Relaxed structures: Li2AuP

Films of Li2AuP with (0001) faces were cut to different thicknesses. Each has the bulk's composition, and bare surfaces. Indices refer to the conventional cell of the ordered crystal (P63/mmc). The in-plane lattice was held at the bulk's, and all atoms relaxed.

The (0001) surface of Li2AuP (P63/mmc), 3.9 Å film, relaxed in PBE:
4
Lattice="4.2938 0 0 -2.1469 3.7185 0 0 0 15.6376" pbc="T T F"
Li 2.147 1.24 6.582
Au 0 0 7.819
P 0 2.479 7.819
Li 2.147 1.24 9.055

The (0001) surface of Li2AuP (P63/mmc), 7.8 Å film, relaxed in PBE:
8
Lattice="4.2938 0 0 -2.1469 3.7185 0 0 0 19.5327" pbc="T T F"
Li 2.147 1.24 6.619
Au 0 0 7.784
P 0 2.479 7.766
Li 2.147 1.24 9.169
Li 0 2.479 10.364
Au 0 0 11.749
P 2.147 1.24 11.767
Li 0 2.479 12.914

The (0001) surface of Li2AuP (P63/mmc), 11.7 Å film, relaxed in PBE:
12
Lattice="4.2938 0 0 -2.1469 3.7185 0 0 0 23.4279" pbc="T T F"
Li 2.147 1.24 6.613
Au 0 0 7.772
P 0 2.479 7.771
Li 2.147 1.24 9.158
Li 0 2.479 10.394
Au 0 0 11.714
P 2.147 1.24 11.714
Li 0 2.479 13.034
Li 2.147 1.24 14.27
Au 0 0 15.656
P 0 2.479 15.657
Li 2.147 1.24 16.815

The (0001) surface of Li2AuP (P63/mmc), 15.6 Å film, relaxed in PBE:
16
Lattice="4.2938 0 0 -2.1469 3.7185 0 0 0 27.323" pbc="T T F"
Li 2.147 1.24 6.614
Au 0 0 7.776
P 0 2.479 7.771
Li 2.147 1.24 9.164
Li 0 2.479 10.391
Au 0 0 11.713
P 2.147 1.24 11.717
Li 0 2.479 13.033
Li 2.147 1.24 14.29
Au 0 0 15.61
P 0 2.479 15.606
Li 2.147 1.24 16.932
Li 0 2.479 18.159
Au 0 0 19.547
P 2.147 1.24 19.552
Li 0 2.479 20.709
